Relaxed structures: AgBiO2

Films of AgBiO2 with (010) faces were cut to different thicknesses. Each has the bulk's composition, and bare surfaces. Indices refer to the conventional cell of the ordered crystal (C2/m). The in-plane lattice was held at the bulk's, and all atoms relaxed.

The (010) surface of AgBiO2 (C2/m), 3.5 Å film, relaxed in PBEsol (Quantum ESPRESSO):
16
Lattice="6.5918 -0.0063 0 -1.7875 12.2831 0 0 0 14.77" pbc="T T F"
Bi 1.201 3.07 6.634
Bi 3.603 9.207 6.634
O 3.303 1.994 6.762
O 5.69 4.138 6.763
O -0.886 8.138 6.763
O 1.501 10.283 6.762
Ag 3.296 -0.003 6.858
Ag -0.894 6.142 6.859
Ag 0 0 7.911
Ag 2.402 6.138 7.912
O 0.008 1.997 8.007
O 2.395 4.142 8.008
O 2.41 8.135 8.008
O 4.797 10.28 8.007
Bi 4.497 3.066 8.136
Bi 0.307 9.211 8.136

The (010) surface of AgBiO2 (C2/m), 5.3 Å film, relaxed in PBEsol (Quantum ESPRESSO):
24
Lattice="6.5918 -0.0063 0 -1.7875 12.2831 0 0 0 16.5399" pbc="T T F"
Bi 1.167 3.201 6.54
Bi 3.637 9.075 6.54
O 2.856 1.957 6.592
O 1.948 10.319 6.592
Ag 3.296 -0.003 6.753
O 5.577 4.088 6.771
Ag -0.894 6.142 6.846
O -0.773 8.188 6.771
Ag 0 0 8.27
O 0.278 2.049 8.27
Bi 4.549 2.877 8.27
O 2.141 4.145 8.27
Ag 2.402 6.138 8.27
O 2.664 8.132 8.27
Bi 0.256 9.4 8.27
O 4.526 10.228 8.27
Ag -0.894 6.142 9.694
Ag 3.296 -0.003 9.787
O 5.577 4.088 9.769
O -0.773 8.188 9.769
O 2.856 1.957 9.948
O 1.948 10.319 9.948
Bi 1.167 3.201 10
Bi 3.637 9.075 10

The (010) surface of AgBiO2 (C2/m), 7.1 Å film, relaxed in PBEsol (Quantum ESPRESSO):
32
Lattice="6.5918 -0.0063 0 -1.7875 12.2831 0 0 0 18.3099" pbc="T T F"
O 3.373 2.008 6.48
O 1.432 10.269 6.48
Ag 3.296 -0.003 6.617
Bi 1.444 3.048 6.574
Bi 3.36 9.229 6.574
O 5.976 4.13 7.145
O -1.172 8.147 7.145
Ag -0.894 6.142 7.216
O 2.667 4.116 7.997
O 2.137 8.161 7.997
Ag 2.402 6.138 8.123
Ag 0 0 8.187
O 0.771 1.889 8.2
Bi 4.582 2.873 8.182
Bi 0.223 9.404 8.182
O 4.033 10.388 8.2
Bi 1.116 3.262 10.128
O 4.927 4.246 10.11
Ag -0.894 6.142 10.123
O -0.123 8.031 10.11
Bi 3.688 9.014 10.128
Ag 3.296 -0.003 10.187
O 3.031 2.02 10.313
O 1.773 10.257 10.313
Ag 0 0 11.094
O -0.278 2.005 11.165
O 5.083 10.272 11.165
Bi 4.254 3.087 11.736
Ag 2.402 6.138 11.693
Bi 0.55 9.189 11.736
O 2.325 4.127 11.829
O 2.479 8.15 11.829

The (010) surface of AgBiO2 (C2/m), 8.8 Å film, relaxed in PBEsol (Quantum ESPRESSO):
40
Lattice="6.5918 -0.0063 0 -1.7875 12.2831 0 0 0 20.0799" pbc="T T F"
O 3.197 1.989 6.515
O 1.608 10.287 6.515
Ag 3.296 -0.003 6.619
Bi 1.313 3.025 6.578
Bi 3.491 9.252 6.578
O 5.911 4.137 7.075
O -1.107 8.14 7.075
Ag -0.894 6.142 7.161
O 2.531 4.11 8.016
Ag 2.402 6.138 8.042
O 2.273 8.167 8.016
Bi 4.554 2.874 8.22
Bi 0.25 9.402 8.22
O 0.568 1.961 8.337
O 4.236 10.316 8.337
Ag 0 0 8.447
Ag 3.296 -0.003 10.04
O 3.05 2.036 10.04
Bi 1.314 3.264 10.04
O 5.029 4.148 10.04
Ag -0.894 6.142 10.04
O -0.225 8.128 10.04
Bi 3.49 9.013 10.04
O 1.755 10.24 10.04
Ag 0 0 11.633
O 0.568 1.961 11.743
O 4.236 10.316 11.743
Bi 4.554 2.874 11.86
Bi 0.25 9.402 11.86
Ag 2.402 6.138 12.038
O 2.531 4.11 12.064
O 2.273 8.167 12.064
Ag -0.894 6.142 12.919
O 5.911 4.137 13.005
O -1.107 8.14 13.005
Ag 3.296 -0.003 13.461
Bi 1.313 3.025 13.502
Bi 3.491 9.252 13.502
O 3.197 1.989 13.565
O 1.608 10.287 13.565
